Relaxed structures: AlP

One point defect at a time was put into AlP: Al vacancy; P vacancy; Al-on-P antisite. The perfect cell has 32 atoms. Its lattice was held, and the atoms relaxed.

A neutral Al vacancy in AlP (F-43m), 32-atom cell, spin-polarized, relaxed in PBE (VASP):
{"group": "I-43m", "cell": {"a": 11.011}, "sites": [["Al", "6b", 0, 0, 0.5], ["Al", "24g", 0.0002, 0.2481, 0.2481], ["P", "8c", 0.1234, 0.1234, 0.8766], ["P", "24g", 0.1249, 0.3745, 0.6255]]}

A neutral P vacancy in AlP (F-43m), 32-atom cell, spin-polarized, relaxed in PBE (VASP):
{"group": "I-43m", "cell": {"a": 11.011}, "sites": [["Al", "8c", 0.1165, 0.1165, 0.1165], ["Al", "24g", 0.1253, 0.3739, 0.3739], ["P", "6b", 0, 0, 0.5], ["P", "24g", 0, 0.2473, 0.2473]]}

A neutral Al-on-P antisite in AlP (F-43m), 32-atom cell, spin-polarized, relaxed in PBE (VASP):
{"group": "I-43m", "cell": {"a": 11.011}, "sites": [["Al", "2a", 0, 0, 0], ["Al", "8c", 0.1338, 0.1338, 0.1338], ["Al", "24g", 0.1237, 0.1237, 0.6249], ["P", "6b", 0, 0, 0.5], ["P", "24g", 0.0006, 0.2526, 0.7474]]}
